Relaxed structures: Ni3AgSn2Sb

Films of Ni3AgSn2Sb with (010) faces were cut to different thicknesses. Each has the bulk's composition, and bare surfaces. Indices refer to the conventional cell of the ordered crystal (Cm). The in-plane lattice was held at the bulk's, and all atoms relaxed.

The (010) surface of Ni3AgSn2Sb (Cm), 4.1 Å film, relaxed in r2SCAN:
14
Lattice="11.7078 -0.0224 0 -0.6792 4.9897 0 0 0 15.0534" pbc="T T F"
Ag 10.508 1.443 6.044
Sn 0.526 3.593 6.324
Sb 7.223 4.272 6.273
Ni 7.842 1.882 6.613
Sn 3.977 0.572 6.74
Ni 3.05 2.98 6.995
Ni 5.473 2.644 7.062
Ni 11.667 0.138 7.991
Ni 9.244 0.474 8.059
Sn 9.492 3.056 8.313
Ni 1.648 4.388 8.44
Sn 6.719 1.087 8.729
Sb 1.709 1.788 8.781
Ag 4.314 3.949 9.009

The (010) surface of Ni3AgSn2Sb (Cm), 4.1 Å film, relaxed in PBEsol:
14
Lattice="11.5675 0.0073 0 -0.6585 4.9686 0 0 0 15.0534" pbc="T T F"
Ag 10.375 1.447 6.076
Sn 0.495 3.582 6.314
Sb 7.151 4.294 6.294
Ni 7.763 1.902 6.633
Sn 3.969 0.565 6.71
Ni 5.414 2.657 7.042
Ni 3.015 2.969 6.953
Ni 11.527 0.177 8.011
Ni 9.128 0.488 8.1
Sn 9.423 3.052 8.344
Ni 1.65 4.383 8.42
Sn 6.608 1.101 8.739
Sb 1.697 1.806 8.759
Ag 4.262 3.928 8.977

The (010) surface of Ni3AgSn2Sb (Cm), 6.2 Å film, relaxed in r2SCAN:
21
Lattice="11.7078 -0.0224 0 -0.6792 4.9897 0 0 0 17.1068" pbc="T T F"
Sb 7.259 4.391 6.319
Sn 4.088 0.5 6.374
Ni 5.433 2.698 6.452
Sn 0.401 3.555 6.605
Ag 10.519 1.183 6.701
Ni 7.926 1.978 6.679
Ni 3.015 2.955 6.691
Ni 8.709 0.479 8.553
Sn 6.264 1.607 8.553
Sb 1.928 1.651 8.553
Sn 9.305 3.176 8.553
Ag 4.634 4.029 8.553
Ni 2.018 4.304 8.553
Ni -0.534 4.898 8.553
Ag 10.519 1.183 10.406
Ni 7.926 1.978 10.428
Ni 3.015 2.955 10.416
Sn 0.401 3.555 10.501
Sn 4.088 0.5 10.733
Ni 5.433 2.698 10.655
Sb 7.259 4.391 10.788

The (010) surface of Ni3AgSn2Sb (Cm), 6.2 Å film, relaxed in PBEsol:
21
Lattice="11.5675 0.0073 0 -0.6585 4.9686 0 0 0 17.1068" pbc="T T F"
Sn 4.052 0.496 6.384
Sb 7.18 4.393 6.357
Ni 5.372 2.697 6.45
Sn 0.369 3.594 6.593
Ag 10.42 1.214 6.66
Ni 7.845 1.976 6.678
Ni 2.973 2.947 6.692
Ni 8.691 0.486 8.553
Sn 6.198 1.594 8.553
Sb 1.887 1.664 8.553
Sn 9.232 3.139 8.553
Ag 4.586 4.003 8.553
Ni 1.981 4.293 8.553
Ni -0.563 4.913 8.553
Ag 10.42 1.214 10.447
Ni 7.845 1.976 10.428
Ni 2.973 2.947 10.415
Sn 0.369 3.594 10.514
Sn 4.052 0.496 10.723
Ni 5.372 2.697 10.656
Sb 7.18 4.393 10.75

The (010) surface of Ni3AgSn2Sb (Cm), 8.2 Å film, relaxed in r2SCAN:
28
Lattice="11.7078 -0.0224 0 -0.6792 4.9897 0 0 0 19.1601" pbc="T T F"
Sb 7.289 4.321 6.243
Ag 10.59 1.211 6.443
Sn 4.054 0.53 6.542
Sn 0.462 3.675 6.462
Ni 7.912 1.901 6.591
Ni 5.399 2.735 6.603
Ni 2.977 3.015 6.77
Ni 8.925 0.441 8.412
Sn 9.403 3.067 8.356
Ni -0.614 4.974 8.399
Sn 6.367 1.45 8.545
Sb 1.84 1.746 8.608
Ni 1.905 4.345 8.691
Ag 4.496 3.866 8.811
Ag 10.689 1.36 10.349
Ni 8.099 1.839 10.469
Sn 0.173 3.956 10.615
Sb 7.355 4.23 10.552
Ni 2.731 2.947 10.748
Sn 3.888 0.584 10.804
Ni 5.58 2.468 10.761
Ni 9.171 0.509 12.39
Ni 11.592 0.228 12.557
Sn 9.569 3.014 12.619
Ni 1.719 4.407 12.569
Sn 6.656 1.169 12.698
Ag 4.396 3.717 12.717
Sb 1.775 1.837 12.917

The (010) surface of Ni3AgSn2Sb (Cm), 8.2 Å film, relaxed in PBEsol:
28
Lattice="11.5675 0.0073 0 -0.6585 4.9686 0 0 0 19.1601" pbc="T T F"
Sb 7.194 4.336 6.309
Sn 4.025 0.514 6.536
Ag 10.475 1.25 6.451
Sn 0.433 3.697 6.461
Ni 7.829 1.917 6.616
Ni 5.338 2.719 6.588
Ni 2.934 2.99 6.76
Ni 0.035 0.01 8.408
Ni 8.868 0.458 8.437
Sn 9.323 3.055 8.394
Sn 6.288 1.461 8.566
Sb 1.806 1.751 8.611
Ni 1.895 4.332 8.675
Ag 4.467 3.855 8.772
Ag 10.58 1.375 10.388
Ni 8.008 1.851 10.486
Sb 7.26 4.239 10.549
Sn 0.176 3.941 10.595
Ni 2.755 2.939 10.724
Sn 3.868 0.567 10.766
Ni 5.489 2.498 10.752
Ni 9.047 0.509 12.4
Ni 1.716 4.397 12.544
Ni 11.451 0.238 12.572
Sn 9.479 3.002 12.624
Sn 6.546 1.217 12.699
Ag 4.362 3.731 12.709
Sb 1.739 1.848 12.851

The (010) surface of Ni3AgSn2Sb (Cm), 10.3 Å film, relaxed in r2SCAN:
35
Lattice="11.7078 -0.0224 0 -0.6792 4.9897 0 0 0 21.2135" pbc="T T F"
Sb 7.362 4.323 6.316
Sn 4.023 0.561 6.439
Sn 0.369 3.729 6.441
Ag 10.609 1.211 6.484
Ni 7.998 1.91 6.642
Ni 5.453 2.719 6.581
Ni 2.977 3.029 6.672
Ni 8.957 0.427 8.51
Sn 6.423 1.423 8.516
Sb 1.787 1.759 8.475
Sn 9.44 3.026 8.506
Ni -0.66 4.985 8.486
Ni 1.872 4.361 8.568
Ag 4.48 3.891 8.679
Sn 3.872 0.576 10.607
Ag 10.639 1.199 10.607
Ni 8.08 1.841 10.607
Ni 5.537 2.509 10.607
Ni 2.728 2.954 10.607
Sn 0.228 3.901 10.607
Sb 7.35 4.252 10.607
Ag 4.48 3.891 12.534
Ni 1.872 4.361 12.645
Ni 8.957 0.427 12.704
Sn 6.423 1.423 12.697
Sb 1.787 1.759 12.739
Sn 9.44 3.026 12.707
Ni -0.66 4.985 12.727
Ni 2.977 3.029 14.542
Ni 7.998 1.91 14.571
Ni 5.453 2.719 14.633
Ag 10.609 1.211 14.729
Sn 4.023 0.561 14.774
Sn 0.369 3.729 14.773
Sb 7.362 4.323 14.897

The (010) surface of Ni3AgSn2Sb (Cm), 10.3 Å film, relaxed in PBEsol:
35
Lattice="11.5675 0.0073 0 -0.6585 4.9686 0 0 0 21.2135" pbc="T T F"
Sn 0.342 3.742 6.447
Sb 7.268 4.336 6.365
Sn 3.991 0.546 6.454
Ag 10.501 1.243 6.498
Ni 5.384 2.714 6.571
Ni 7.909 1.924 6.654
Ni 2.935 3.002 6.679
Ni -0.002 0.01 8.503
Ni 8.885 0.441 8.525
Sn 6.342 1.443 8.535
Sb 1.755 1.763 8.501
Sn 9.356 3.016 8.525
Ni 1.86 4.344 8.57
Ag 4.449 3.89 8.658
Sn 3.85 0.561 10.607
Ag 10.528 1.229 10.607
Ni 7.985 1.856 10.607
Ni 5.447 2.537 10.607
Ni 2.751 2.948 10.607
Sn 0.233 3.879 10.607
Sb 7.252 4.265 10.607
Ag 4.449 3.89 12.556
Ni 1.86 4.344 12.643
Ni -0.002 0.01 12.711
Ni 8.885 0.441 12.688
Sn 6.342 1.443 12.679
Sb 1.755 1.763 12.713
Sn 9.356 3.016 12.688
Ni 2.935 3.002 14.534
Ni 7.909 1.924 14.56
Ni 5.384 2.714 14.642
Ag 10.501 1.243 14.715
Sn 3.991 0.546 14.759
Sn 0.342 3.742 14.766
Sb 7.268 4.336 14.849
